Relaxed structures: Cu4Cd2HfSnS8

A uniaxial stress strained Cu4Cd2HfSnS8 along [100]. Positive strain is tensile. Indices refer to the conventional cell of the ordered crystal (Amm2). On the tetragonal axes of the simpler crystal in which Hf and Sn aren't told apart, [100] is of the type <110>. The atoms and the rest of the lattice relaxed, so that the only stress is the imposed one.

Cu4Cd2HfSnS8 (Amm2), relaxed in PBEsol (GPAW):
{"group": "Amm2", "cell": {"a": 7.83, "b": 7.836, "c": 10.777}, "sites": [["Cd", "2a", 0, 0, 0.0007], ["Cd", "2b", 0.5, 0, 0.4998], ["Cu", "8f", 0.2492, 0.2493, 0.75], ["Hf", "2a", 0, 0, 0.4991], ["S", "4c", 0.2408, 0, 0.6374], ["S", "4c", 0.2563, 0, 0.1414], ["S", "4d", 0, 0.2424, 0.3622], ["S", "4e", 0.5, 0.2433, 0.8592], ["Sn", "2b", 0.5, 0, 0.0001]]}

Cu4Cd2HfSnS8 (Amm2), -1.6% uniaxial strain along [100], relaxed in HSE06 (VASP):
{"group": "Amm2", "cell": {"a": 7.832, "b": 7.959, "c": 10.97}, "sites": [["Cd", "2a", 0, 0, 0.9996], ["Cd", "2b", 0.5, 0, 0.4986], ["Cu", "8f", 0.2498, 0.2491, 0.749], ["Hf", "2a", 0, 0, 0.4988], ["S", "4c", 0.2386, 0, 0.6348], ["S", "4c", 0.26, 0, 0.1379], ["S", "4d", 0, 0.2395, 0.3662], ["S", "4e", 0.5, 0.239, 0.8646], ["Sn", "2b", 0.5, 0, 0.0001]]}

Cu4Cd2HfSnS8 (Amm2), -1.6% uniaxial strain along [100], relaxed in PBEsol (GPAW):
{"group": "Amm2", "cell": {"a": 7.705, "b": 7.839, "c": 10.894}, "sites": [["Cd", "2a", 0, 0, 0.9997], ["Cd", "2b", 0.5, 0, 0.4985], ["Cu", "8f", 0.2492, 0.2492, 0.7488], ["Hf", "2a", 0, 0, 0.4986], ["S", "4c", 0.241, 0, 0.6381], ["S", "4c", 0.2558, 0, 0.1422], ["S", "4d", 0, 0.2425, 0.3634], ["S", "4e", 0.5, 0.2429, 0.8603], ["Sn", "2b", 0.5, 0, 0]]}

Cu4Cd2HfSnS8 (Amm2), -1.6% uniaxial strain along [100], relaxed in r2SCAN (VASP):
{"group": "Amm2", "cell": {"a": 7.782, "b": 7.91, "c": 10.93}, "sites": [["Cd", "2a", 0, 0, 0.9994], ["Cd", "2b", 0.5, 0, 0.4983], ["Cu", "8f", 0.2491, 0.249, 0.749], ["Hf", "2a", 0, 0, 0.4989], ["S", "4c", 0.2391, 0, 0.6372], ["S", "4c", 0.2582, 0, 0.1412], ["S", "4d", 0, 0.24, 0.3641], ["S", "4e", 0.5, 0.2403, 0.8611], ["Sn", "2b", 0.5, 0, 0.0001]]}

Cu4Cd2HfSnS8 (Amm2), -0.8% uniaxial strain along [100], relaxed in HSE06 (VASP):
{"group": "Amm2", "cell": {"a": 7.896, "b": 7.958, "c": 10.912}, "sites": [["Cd", "2a", 0, 0, 0.0001], ["Cd", "2b", 0.5, 0, 0.4993], ["Cu", "8f", 0.2498, 0.2491, 0.7496], ["Hf", "2a", 0, 0, 0.499], ["S", "4c", 0.2384, 0, 0.6344], ["S", "4c", 0.2604, 0, 0.1375], ["S", "4d", 0, 0.2395, 0.3657], ["S", "4e", 0.5, 0.2392, 0.8641], ["Sn", "2b", 0.5, 0, 0.0001]]}

Cu4Cd2HfSnS8 (Amm2), -0.8% uniaxial strain along [100], relaxed in PBEsol (GPAW):
{"group": "Amm2", "cell": {"a": 7.767, "b": 7.837, "c": 10.836}, "sites": [["Cd", "2a", 0, 0, 0.0002], ["Cd", "2b", 0.5, 0, 0.4992], ["Cu", "8f", 0.2492, 0.2492, 0.7494], ["Hf", "2a", 0, 0, 0.4988], ["S", "4c", 0.2409, 0, 0.6378], ["S", "4c", 0.2561, 0, 0.1418], ["S", "4d", 0, 0.2425, 0.3628], ["S", "4e", 0.5, 0.2431, 0.8598], ["Sn", "2b", 0.5, 0, 0.0001]]}

Cu4Cd2HfSnS8 (Amm2), -0.8% uniaxial strain along [100], relaxed in r2SCAN (VASP):
{"group": "Amm2", "cell": {"a": 7.845, "b": 7.909, "c": 10.873}, "sites": [["Cd", "2a", 0, 0, 0], ["Cd", "2b", 0.5, 0, 0.4991], ["Cu", "8f", 0.249, 0.2492, 0.7496], ["Hf", "2a", 0, 0, 0.4991], ["S", "4c", 0.2389, 0, 0.6368], ["S", "4c", 0.2586, 0, 0.1407], ["S", "4d", 0, 0.24, 0.3635], ["S", "4e", 0.5, 0.2406, 0.8606], ["Sn", "2b", 0.5, 0, 0]]}

Cu4Cd2HfSnS8 (Amm2), +0.8% uniaxial strain along [100], relaxed in HSE06 (VASP):
{"group": "Amm2", "cell": {"a": 8.023, "b": 7.957, "c": 10.793}, "sites": [["Cd", "2a", 0, 0, 0.0011], ["Cd", "2b", 0.5, 0, 0.5007], ["Cu", "8f", 0.2498, 0.2492, 0.7507], ["Hf", "2a", 0, 0, 0.4995], ["S", "4c", 0.2381, 0, 0.6336], ["S", "4c", 0.261, 0, 0.1367], ["S", "4d", 0, 0.2393, 0.3646], ["S", "4e", 0.5, 0.2396, 0.863], ["Sn", "2b", 0.5, 0, 0.0001]]}

Cu4Cd2HfSnS8 (Amm2), +0.8% uniaxial strain along [100], relaxed in PBEsol (GPAW):
{"group": "Amm2", "cell": {"a": 7.893, "b": 7.834, "c": 10.717}, "sites": [["Cd", "2a", 0, 0, 0.0012], ["Cd", "2b", 0.5, 0, 0.5005], ["Cu", "8f", 0.2492, 0.2493, 0.7505], ["Hf", "2a", 0, 0, 0.4994], ["S", "4c", 0.2408, 0, 0.637], ["S", "4c", 0.2566, 0, 0.141], ["S", "4d", 0, 0.2423, 0.3616], ["S", "4e", 0.5, 0.2434, 0.8586], ["Sn", "2b", 0.5, 0, 0.0001]]}

Cu4Cd2HfSnS8 (Amm2), +0.8% uniaxial strain along [100], relaxed in r2SCAN (VASP):
{"group": "Amm2", "cell": {"a": 7.972, "b": 7.908, "c": 10.754}, "sites": [["Cd", "2a", 0, 0, 0.0007], ["Cd", "2b", 0.5, 0, 0.5008], ["Cu", "8f", 0.2493, 0.2496, 0.7507], ["Hf", "2a", 0, 0, 0.4996], ["S", "4c", 0.2385, 0, 0.6362], ["S", "4c", 0.2591, 0, 0.1398], ["S", "4d", 0, 0.2397, 0.3623], ["S", "4e", 0.5, 0.2411, 0.8596], ["Sn", "2b", 0.5, 0, 0]]}

Cu4Cd2HfSnS8 (Amm2), +1.6% uniaxial strain along [100], relaxed in HSE06 (VASP):
{"group": "Amm2", "cell": {"a": 8.087, "b": 7.957, "c": 10.733}, "sites": [["Cd", "2a", 0, 0, 0.0015], ["Cd", "2b", 0.5, 0, 0.5014], ["Cu", "8f", 0.2498, 0.2492, 0.7511], ["Hf", "2a", 0, 0, 0.4999], ["S", "4c", 0.238, 0, 0.6333], ["S", "4c", 0.2613, 0, 0.1364], ["S", "4d", 0, 0.2391, 0.3641], ["S", "4e", 0.5, 0.2398, 0.8626], ["Sn", "2b", 0.5, 0, 0.0002]]}

Cu4Cd2HfSnS8 (Amm2), +1.6% uniaxial strain along [100], relaxed in PBEsol (GPAW):
{"group": "Amm2", "cell": {"a": 7.955, "b": 7.834, "c": 10.656}, "sites": [["Cd", "2a", 0, 0, 0.0017], ["Cd", "2b", 0.5, 0, 0.5011], ["Cu", "8f", 0.2492, 0.2493, 0.751], ["Hf", "2a", 0, 0, 0.4998], ["S", "4c", 0.2407, 0, 0.6366], ["S", "4c", 0.2568, 0, 0.1407], ["S", "4d", 0, 0.2421, 0.3611], ["S", "4e", 0.5, 0.2436, 0.8581], ["Sn", "2b", 0.5, 0, 0.0003]]}

Cu4Cd2HfSnS8 (Amm2), +1.6% uniaxial strain along [100], relaxed in r2SCAN (VASP):
{"group": "Amm2", "cell": {"a": 8.035, "b": 7.909, "c": 10.694}, "sites": [["Cd", "2a", 0, 0, 0.0012], ["Cd", "2b", 0.5, 0, 0.5017], ["Cu", "8f", 0.2494, 0.2497, 0.7512], ["Hf", "2a", 0, 0, 0.4999], ["S", "4c", 0.2384, 0, 0.6359], ["S", "4c", 0.2594, 0, 0.1394], ["S", "4d", 0, 0.2396, 0.3618], ["S", "4e", 0.5, 0.2413, 0.8592], ["Sn", "2b", 0.5, 0, 0.0001]]}

Cu4Cd2HfSnS8 (Amm2), +1.6% uniaxial strain along [100], other dimensions held, relaxed in HSE06 (VASP):
{"group": "Amm2", "cell": {"a": 8.087, "b": 7.957, "c": 10.853}, "sites": [["Cd", "2a", 0, 0, 0.0014], ["Cd", "2b", 0.5, 0, 0.5013], ["Cu", "8f", 0.2499, 0.2492, 0.7511], ["Hf", "2a", 0, 0, 0.4998], ["S", "4c", 0.2376, 0, 0.6327], ["S", "4c", 0.2614, 0, 0.1359], ["S", "4d", 0, 0.2389, 0.3646], ["S", "4e", 0.5, 0.2396, 0.8631], ["Sn", "2b", 0.5, 0, 0.0003]]}

Cu4Cd2HfSnS8 (Amm2), +1.6% uniaxial strain along [100], other dimensions held, relaxed in PBEsol (GPAW):
{"group": "Amm2", "cell": {"a": 7.955, "b": 7.836, "c": 10.777}, "sites": [["Cd", "2a", 0, 0, 0.0017], ["Cd", "2b", 0.5, 0, 0.5009], ["Cu", "8f", 0.2493, 0.2494, 0.751], ["Hf", "2a", 0, 0, 0.4997], ["S", "4c", 0.2404, 0, 0.6361], ["S", "4c", 0.2569, 0, 0.1405], ["S", "4d", 0, 0.2419, 0.3615], ["S", "4e", 0.5, 0.2433, 0.8585], ["Sn", "2b", 0.5, 0, 0.0004]]}

Cu4Cd2HfSnS8 (Amm2), +1.6% uniaxial strain along [100], other dimensions held, relaxed in r2SCAN (VASP):
{"group": "Amm2", "cell": {"a": 8.035, "b": 7.908, "c": 10.814}, "sites": [["Cd", "2a", 0, 0, 0.0013], ["Cd", "2b", 0.5, 0, 0.5014], ["Cu", "8f", 0.2495, 0.2497, 0.7512], ["Hf", "2a", 0, 0, 0.4998], ["S", "4c", 0.238, 0, 0.6353], ["S", "4c", 0.2595, 0, 0.1391], ["S", "4d", 0, 0.2394, 0.3623], ["S", "4e", 0.5, 0.241, 0.8596], ["Sn", "2b", 0.5, 0, 0.0002]]}
